Crystal record: Ba3CoNb2O9 (C2/m)

The starting structure is Materials Project mp-31514.

VASP relaxed the atoms and the lattice in PBE+U, with PBE PAW potentials (O, Co, Nb_pv, Ba_sv_GW), a 520 eV cutoff, Gaussian smearing of 0.05 eV, U = 3.32 eV on Co d and 5×5×3 k-points along the computed cell's own vectors. r2SCAN was run once at that geometry, with no U, from the same starting spins. The spins are collinear and spin–orbit coupling is left out, so no moment has an orbital part. An atom's moment is the part within a sphere round it, so the atoms' moments needn't add up to the cell's. In a test, such moments on V to Ni lay typically 0.2 to 0.4 μB from measured ordered moments.

Computing times, on virtual CPUs of a shared Intel Xeon server
Method | k-points | Work | Runs | Total CPU time
PBE+U (VASP) | 5×5×3 | 1 cell of 15 atoms, relaxed | 9 | 6.7 h
r2SCAN (VASP) | 5×5×3 | 1 cell of 15 atoms, fixed geometry | 1 | 2.2 h
A total includes any relaxation, mostly from another method's geometry, and further runs for band edges, spin states, other properties or references, whose cells and meshes can differ.

The relaxed crystal lies within 0.1 Å of the higher symmetry P-3m1. In a test of crystals so near a higher symmetry, about one in twenty had stopped over 1 meV per atom short of its minimum. The PBE+U formation energy is against the pure elements, each relaxed by the same method but with no U on Co. It includes the fitted corrections of Wang et al. (2021) that the Materials Project uses: −0.687 eV for each O and −1.638 eV for each Co. In a test on known compounds, such values lay typically 0.05 eV per atom from measured enthalpies, and over 0.18 in one case of ten. It doesn't show whether the crystal is stable against other compounds.

Property | Method and value
Net spin moment of the 15-atom cell | PBE+U gives 3.00 μB, r2SCAN gives 3.00 μB
Formation energy | PBE+U gives −3.055 eV/atom
Volume | PBE+U gives 14.14 Å³ per atom

In PBE+U the state given has parallel spins, and a gap at the computed k-points. Its spins started with sizes of 4 μB on Co and 0.6 μB on Nb. The crystal was relaxed from a start with parallel spins. No other order was tried, so the true one is left open. While the symmetry was kept, the lowest of these states had partly filled d levels and no gap. So it was relaxed again with no symmetry, which lets the d orbitals fill otherwise. That lowered it by 58 meV per atom, and gave the structure and values here. The orders weren't compared again. Any distortions of under 0.02 Å were then averaged out.

The crystal is monoclinic, C2/m (No. 12), with a = 10.127 Å, b = 5.838 Å, c = 7.173 Å, β = 90.1°. These and the sites are of the conventional cell, and the computed one has 15 atoms.

Element | Site | Position | Spin moment in PBE+U (μB) | Spin moment in r2SCAN (μB)
O | 4e | 1/4, 1/4, 0 | 0.00 | 0.01
O | 2b | 0, 1/2, 0 | 0.00 | 0.01
O | 8j | 0.0855, 0.2568, 0.3262 | 0.03 | 0.05
O | 4i | 0.1706, 0, 0.6746 | 0.03 | 0.07
Co | 2c | 0, 0, 1/2 | 2.74 | 2.70
Nb | 4i | 0.6670, 0, 0.1783 | 0.03 | −0.01
Ba | 2a | 0, 0, 0 | 0.00 | 0.00
Ba | 4i | 0.3346, 0, 0.3343 | 0.00 | 0.00